Relaxed structures: Ta2WMoC4

In Ta2WMoC4, one C atom in 12 (next to 2 Mo, 3 Ta and 1 W) was replaced by N, P or S. All runs used one cell of 24 atoms, in which the atoms and the lattice relaxed.

Ta2WMoC4 (C2), relaxed in r2SCAN:
{"group": "C2", "cell": {"a": 5.705, "b": 10.319, "c": 2.97, "beta": 90.03}, "sites": [["C", "4c", 0.2417, 0.1655, 0.0002], ["C", "4c", 0.2454, 0.9182, 0.5], ["Mo", "2b", 0, 0.2468, 0.5], ["Ta", "2a", 0, 0.4978, 0], ["Ta", "2b", 0, 0.7534, 0.5], ["W", "2a", 0, 0.0012, 0]]}

Ta2WMoC4 (C2), relaxed in PBEsol:
{"group": "C2", "cell": {"a": 5.689, "b": 10.249, "c": 2.95, "beta": 90.02}, "sites": [["C", "4c", 0.241, 0.1659, 0.0001], ["C", "4c", 0.2455, 0.9178, 0.4999], ["Mo", "2b", 0, 0.2475, 0.5], ["Ta", "2a", 0, 0.4983, 0], ["Ta", "2b", 0, 0.7524, 0.5], ["W", "2a", 0, 0.0009, 0]]}

N substituting for C (next to 2 Mo, 3 Ta and 1 W) in Ta2WMoC4 (C2), 1 in 12, relaxed in r2SCAN:
24
Lattice="0.0011 2.9634 -5.7016 -5.1437 -2.9652 -2.8507 -5.1446 2.9649 2.8526" pbc="T T T"
Ta -5.125 -0.002 -5.706
Ta -7.744 1.482 -5.705
Mo -2.543 1.479 -5.7
Ta -5.121 2.964 -5.697
C -4.303 -1.478 -4.256
N -6.843 -0.001 -4.25
C -1.71 2.966 -4.32
C -4.29 4.445 -4.251
C -4.303 1.477 -4.246
C -6.842 2.959 -4.225
W -5.149 0 -2.843
Mo -7.688 1.484 -2.848
Ta -2.605 1.475 -2.849
W -5.152 2.962 -2.846
C -4.302 -1.48 -1.451
C -6.852 -0.001 -1.474
C -4.296 1.479 -1.451
C -6.86 2.962 -1.477
C -1.701 0.004 -1.371
C -4.297 4.446 -1.443
W -0.006 0.001 0.001
Ta -7.753 1.488 -0.002
Mo -2.54 1.482 0.008
Ta -5.13 2.965 0.005

N substituting for C (next to 2 Mo, 3 Ta and 1 W) in Ta2WMoC4 (C2), 1 in 12, relaxed in PBEsol:
24
Lattice="0.0011 2.9449 -5.6832 -5.1114 -2.9466 -2.8415 -5.1122 2.9464 2.8433" pbc="T T T"
Ta -5.097 -0.002 -5.686
Ta -7.688 1.472 -5.685
Mo -2.534 1.47 -5.681
Ta -5.093 2.946 -5.68
C -1.702 2.947 -4.312
C -4.272 -1.469 -4.243
N -6.803 -0.001 -4.23
C -4.272 1.468 -4.233
C -6.804 2.942 -4.209
C -4.261 4.417 -4.238
W -5.117 0 -2.836
Mo -7.645 1.473 -2.84
Ta -2.581 1.468 -2.839
W -5.117 2.944 -2.837
C -6.812 -0.001 -1.471
C -6.819 2.944 -1.474
C -4.272 -1.47 -1.445
C -1.694 0.003 -1.364
C -4.267 1.47 -1.446
C -4.268 4.419 -1.438
W -0.003 0 0.001
Ta -7.695 1.477 -0.002
Mo -2.53 1.474 0.006
Ta -5.101 2.945 0.004

P substituting for C (next to 2 Mo, 3 Ta and 1 W) in Ta2WMoC4 (C2), 1 in 12, relaxed in r2SCAN:
24
Lattice="-0.0079 2.9939 -5.7804 -5.2168 -2.997 -2.8989 -5.2101 2.9985 2.8855" pbc="T T T"
Ta -5.12 0.007 -5.855
Ta -7.908 1.588 -5.853
Mo -2.566 1.5 -5.79
Ta -5.216 2.99 -5.77
C -1.725 2.976 -4.393
C -4.357 -1.497 -4.303
P -6.966 0.006 -4.302
C -4.371 1.504 -4.319
C -6.94 3.008 -4.273
C -4.396 4.48 -4.315
Ta -2.668 1.417 -2.965
W -5.235 2.99 -2.894
W -5.139 -0.006 -2.838
Mo -7.837 1.578 -2.834
C -4.35 -1.496 -1.482
C -6.936 0.01 -1.507
C -4.36 1.497 -1.468
C -6.919 3.004 -1.504
C -4.371 4.492 -1.491
C -1.728 -0.014 -1.393
W -0.022 0.009 -0.01
Mo -2.629 1.408 0.041
Ta -7.841 1.5 0.006
Ta -5.191 2.992 -0.001

P substituting for C (next to 2 Mo, 3 Ta and 1 W) in Ta2WMoC4 (C2), 1 in 12, relaxed in PBEsol:
24
Lattice="-0.0064 2.9751 -5.763 -5.1794 -2.9778 -2.8886 -5.174 2.979 2.8778" pbc="T T T"
Ta -5.091 0.006 -5.834
Mo -2.553 1.49 -5.772
Ta -7.843 1.574 -5.835
Ta -5.18 2.968 -5.753
C -1.716 2.956 -4.377
C -4.327 -1.485 -4.287
P -6.92 0.005 -4.282
C -4.34 1.491 -4.309
C -6.895 2.986 -4.258
C -4.366 4.453 -4.302
Ta -2.641 1.41 -2.955
W -5.191 2.971 -2.884
W -5.1 -0.005 -2.827
Mo -7.788 1.57 -2.825
C -4.311 -1.486 -1.475
C -6.89 0.013 -1.51
C -4.322 1.489 -1.459
C -6.87 2.984 -1.5
C -4.333 4.462 -1.487
C -1.719 -0.012 -1.387
W -0.02 0.01 -0.009
Mo -2.618 1.399 0.044
Ta -7.776 1.489 0.006
Ta -5.156 2.977 0

S substituting for C (next to 2 Mo, 3 Ta and 1 W) in Ta2WMoC4 (C2), 1 in 12, relaxed in r2SCAN:
24
Lattice="-0.0066 2.9895 -5.7814 -5.2025 -2.9905 -2.8971 -5.1968 2.9916 2.8859" pbc="T T T"
Ta -5.109 0.007 -5.853
Ta -7.88 1.578 -5.851
Mo -2.564 1.496 -5.788
Ta -5.2 2.986 -5.77
C -1.726 2.977 -4.387
C -4.347 -1.487 -4.309
S -6.941 0.004 -4.319
C -4.36 1.496 -4.315
C -6.92 2.999 -4.273
C -4.378 4.473 -4.317
Ta -2.66 1.415 -2.957
W -5.217 2.984 -2.893
W -5.128 -0.005 -2.835
Mo -7.816 1.57 -2.839
C -4.336 -1.488 -1.481
C -6.92 0.01 -1.505
C -4.342 1.49 -1.468
C -6.908 2.995 -1.507
C -4.355 4.483 -1.488
C -1.725 -0.01 -1.386
W -0.019 0.01 -0.007
Mo -2.618 1.414 0.045
Ta -7.821 1.5 0.003
Ta -5.181 2.989 0.001

S substituting for C (next to 2 Mo, 3 Ta and 1 W) in Ta2WMoC4 (C2), 1 in 12, relaxed in PBEsol:
24
Lattice="-0.0052 2.9709 -5.7596 -5.1666 -2.9722 -2.8851 -5.162 2.9729 2.8762" pbc="T T T"
Ta -5.081 0.006 -5.826
Mo -2.551 1.486 -5.766
Ta -7.818 1.564 -5.827
Ta -5.165 2.965 -5.749
C -1.716 2.957 -4.368
C -4.316 -1.477 -4.291
S -6.896 0.003 -4.298
C -4.329 1.485 -4.303
C -6.877 2.979 -4.256
C -4.349 4.447 -4.301
Ta -2.635 1.41 -2.943
W -5.176 2.965 -2.881
W -5.093 -0.005 -2.825
Mo -7.766 1.559 -2.829
C -4.301 -1.48 -1.472
C -6.876 0.012 -1.505
C -4.308 1.482 -1.458
C -6.861 2.975 -1.501
C -4.319 4.454 -1.481
C -1.717 -0.009 -1.38
W -0.017 0.01 -0.005
Mo -2.605 1.408 0.045
Ta -7.759 1.489 0.003
Ta -5.147 2.972 0.002
